FeCo2Zn (P4/mmm)

The starting structure is that of NiFe (P4/mmm), with half of the Fe replaced by Zn and Ni replaced by Co in one ordered arrangement.

PBE: plane-wave DFT (VASP), gave the structure
PET-OMat-S: machine-learned potential, relaxed for itself

Computing times, on virtual CPUs of a shared server
Method | k-points | One run
PBE (VASP) | 12×12×6 | 3.5 min on 1 CPU
PET-OMat-S | n/a | under 1 s on 1 CPU
One run is the wall time to compute the 4-atom cell from scratch, at fixed geometry with those k-points, plus any analysis of its bands, orbitals and charges, which differs between methods.

The density of states is a broadened average over interpolated bands, and can be 20% or more from the value at the Fermi level itself. The Fermi velocity is from interpolated bands, which at times puts it 10 to 20% too low. Bulk FeCo2Zn was computed with parallel spins. At its relaxed geometry under PBE, the lower of two antiparallel starts ends within 15 meV per magnetic atom, so the true order is left open.

The crystal is tetragonal (P4/mmm). Its primitive cell in fractional coordinates:
a, b, c = 2.854, 2.854, 5.732 Å; α, β, γ = 90°, 90°, 90°
Fe 0 0 0.5
Co 0.5 0.5 0.2639
Co 0.5 0.5 0.7361
Zn 0 0 0

Property | Method and value
Formation energy (eV/atom) | PBE gives −0.044, PET-OMat-S gives −0.052
Spin moment per atom (μB) | PBE gives 1.26
Volume per atom (Å³) | PBE gives 11.67, PET-OMat-S gives 11.65
Bulk modulus (GPa) | PBE gives 163, PET-OMat-S gives 166
Density of states at E_F (states/eV per atom) | PBE gives 0.77
Shear modulus (GPa) | PBE gives 71, PET-OMat-S gives 76
Debye temperature from elasticity (K) | PBE gives 425, PET-OMat-S gives 437
Highest phonon at Γ (cm⁻¹) | PBE gives 273, PET-OMat-S gives 280
Mean Fermi velocity (10⁵ m/s) | PBE gives 2.7

It has no band gap in PBE, and the states at the Fermi level are mainly Co d.

At 0 K, PBE finds no imaginary vibration at the zone centre.